Relaxed structures: LuYO4

In LuYO4, every Lu atom was replaced by Gd or Yb. Each began in the structure of LuYO4, and the atoms and the lattice relaxed within its symmetry.

LuYO4 (Cm), relaxed in PBEsol (VASP):
{"group": "Cm", "cell": {"a": 6.761, "b": 3.635, "c": 6.055, "beta": 95.88}, "sites": [["Lu", "2a", 0.0006, 0, 0], ["O", "2a", 0.0342, 0, 0.3708], ["O", "2a", 0.0862, 0.5, 0.7834], ["O", "2a", 0.275, 0.5, 0.6809], ["O", "2a", 0.3269, 0, 0.0773], ["Y", "2a", 0.3621, 0, 0.4568]]}

LuYO4 (Cm), relaxed in r2SCAN (VASP):
{"group": "Cm", "cell": {"a": 6.788, "b": 3.655, "c": 6.107, "beta": 95.98}, "sites": [["Lu", "2a", 0.0001, 0, 0.9996], ["O", "2a", 0.0343, 0, 0.3701], ["O", "2a", 0.0863, 0.5, 0.7839], ["O", "2a", 0.2747, 0.5, 0.681], ["O", "2a", 0.3269, 0, 0.0777], ["Y", "2a", 0.3628, 0, 0.4569]]}

GdYO4 (Cm), spin-polarized, relaxed in r2SCAN (VASP):
{"group": "Cm", "cell": {"a": 6.588, "b": 3.851, "c": 6.276, "beta": 97.68}, "sites": [["Gd", "2a", 0.0145, 0, 0.0015], ["O", "2a", 0.1693, 0.5, 0.9114], ["O", "2a", 0.2338, 0, 0.3438], ["O", "2a", 0.4038, 0, 0.208], ["O", "2a", 0.4686, 0.5, 0.6244], ["Y", "2a", 0.125, 0.5, 0.5416]]}

YbYO4 (Cm), relaxed in r2SCAN (VASP):
{"group": "Cm", "cell": {"a": 6.731, "b": 3.659, "c": 6.099, "beta": 96.25}, "sites": [["O", "2a", 0.0341, 0, 0.3683], ["O", "2a", 0.0871, 0.5, 0.7876], ["O", "2a", 0.2744, 0.5, 0.68], ["O", "2a", 0.3268, 0, 0.0768], ["Y", "2a", 0.3645, 0, 0.457], ["Yb", "2a", 0.4981, 0.5, 0.9996]]}

GdYO4 (Cm), held on the lattice of LuYO4, spin-polarized, relaxed in PBEsol (VASP):
{"group": "Cm", "cell": {"a": 6.761, "b": 3.635, "c": 6.055, "beta": 95.88}, "sites": [["Gd", "2a", 0.4981, 0.5, 0.9988], ["O", "2a", 0.0351, 0, 0.3791], ["O", "2a", 0.09, 0.5, 0.779], ["O", "2a", 0.2722, 0.5, 0.6688], ["O", "2a", 0.3267, 0, 0.0852], ["Y", "2a", 0.3629, 0, 0.4582]]}

GdYO4 (Cm), held on the lattice of LuYO4, spin-polarized, relaxed in r2SCAN (VASP):
{"group": "Cm", "cell": {"a": 6.788, "b": 3.655, "c": 6.107, "beta": 95.98}, "sites": [["Gd", "2a", 0.4975, 0.5, 0.9988], ["O", "2a", 0.0352, 0, 0.3785], ["O", "2a", 0.0901, 0.5, 0.7792], ["O", "2a", 0.2721, 0.5, 0.6686], ["O", "2a", 0.3266, 0, 0.0856], ["Y", "2a", 0.3636, 0, 0.4584]]}
